Crystal record: Co4SnSb12 (Im-3)

The starting structure is Materials Project mp-15868.

Method
VASP relaxed the atoms and the lattice in PBE, with PBE PAW potentials (Co, Sn_d, Sb), a 520 eV cutoff, Gaussian smearing of 0.1 eV and 4×4×4 k-points along the computed cell's own vectors. The spins are collinear and spin–orbit coupling is left out, so no moment has an orbital part. An atom's moment is the part within a sphere round it, so the atoms' moments needn't add up to the cell's.

Computing times, on virtual CPUs of a shared server
Method | k-points | Work | Runs | Total CPU time
PBE (VASP) | 4×4×4 | 1 cell of 17 atoms, relaxed | 4 | 66 min
A total includes any relaxation, mostly from another method's geometry, and further runs for band edges, spin states, other properties or references, whose cells and meshes can differ.

The PBE formation energy is against the pure elements, each relaxed by the same method, and has no fitted corrections. In a test on known compounds, such values lay typically 0.05 eV per atom from measured enthalpies, and over 0.18 in one case of ten. It doesn't show whether the crystal is stable against other compounds.

Structure
The crystal is cubic, Im-3 (No. 204), with a = 9.193 Å. These and the sites are of the conventional cell, and the computed one has 17 atoms.

Element | Site | Position | Spin moment in PBE (μB)
Co | 8c | 1/4, 1/4, 1/4 | 0.00
Sn | 2a | 0, 0, 0 | 0.00
Sb | 24g | 0, 0.1598, 0.3320 | 0.00

Results
Net spin moment of the 17-atom cell: PBE gives 0.00 μB
Formation energy: PBE gives −0.123 eV/atom
Volume: PBE gives 22.85 Å³ per atom

In PBE the state given has no atom with a moment of 0.1 μB or more, and no gap or one of under 0.1 eV. Its spins started with sizes of 2.5 μB on Co. The crystal was first relaxed from a start with parallel spins, and two other patterns of signs were then tried at that geometry. Both ended with much the same moments as the first. An order that wasn't tried may lie lower. The relaxation kept the symmetry of the atoms and their starting spins. Any distortions of under 0.02 Å were then averaged out.